Mn2ZnCuIn8 (P422)

Mn2ZnCuIn8 was built from MnCuIn4 (I422; itself made from Al2Cu by substitution) by replacing 50% of the Cu by Au in an ordered pattern, then replacing Au by Zn.

Method
We optimised the atoms and lattice with plane-wave PBE in GPAW, keeping the symmetry. For comparison we relaxed it with the machine-learned potential MACE-MPA-0.

Computing times, on virtual CPUs of a shared server
Method | k-points | One run
PBE (GPAW) | 6×5×5 | 3.6 min on 8 CPUs
MACE-MPA-0 | n/a | under 1 s on 1 CPU
One run is the wall time to compute the 12-atom cell from scratch, at fixed geometry with those k-points, plus any analysis of its bands, orbitals and charges, which differs between methods.

The formation energy's elemental references include antiferromagnetic fcc Mn. Bulk Mn2ZnCuIn8 was computed with one antiparallel order, which can lower its symmetry. At its relaxed geometry under PBE, the parallel order ends about 75 meV per magnetic atom higher, and no other order was tried.

Structure
The crystal is tetragonal (P422). Its primitive cell in extended XYZ format, in Å:
12
Lattice="0 5.5281 0 -4.7668 0 -4.7668 -4.7668 0 4.7668" pbc="T T T"
Mn 0 2.764 0
Mn -4.767 0 0
Zn 0 0 0
Cu -4.767 2.764 0
In -7.11 1.405 -0.793
In -2.424 4.123 -0.793
In -5.56 1.405 2.343
In -5.56 4.123 -2.343
In -3.974 1.405 -2.343
In -3.974 4.123 2.343
In -2.424 1.405 0.793
In -7.11 4.123 0.793

Stability
At 0 K, MACE-MPA-0 finds no imaginary vibration at the zone centre. In PBE it is unstable against its elements.

Properties
Property | Method and value
Formation energy (eV/atom) | PBE gives 0.056, MACE-MPA-0 gives 0.043
Spin moment per atom (μB) | PBE gives 0.01
Volume per atom (Å³) | PBE gives 20.94, MACE-MPA-0 gives 21.06
Bulk modulus (GPa) | MACE-MPA-0 gives 52

It has no band gap in PBE, and the states at the Fermi level are mainly Mn d and In p.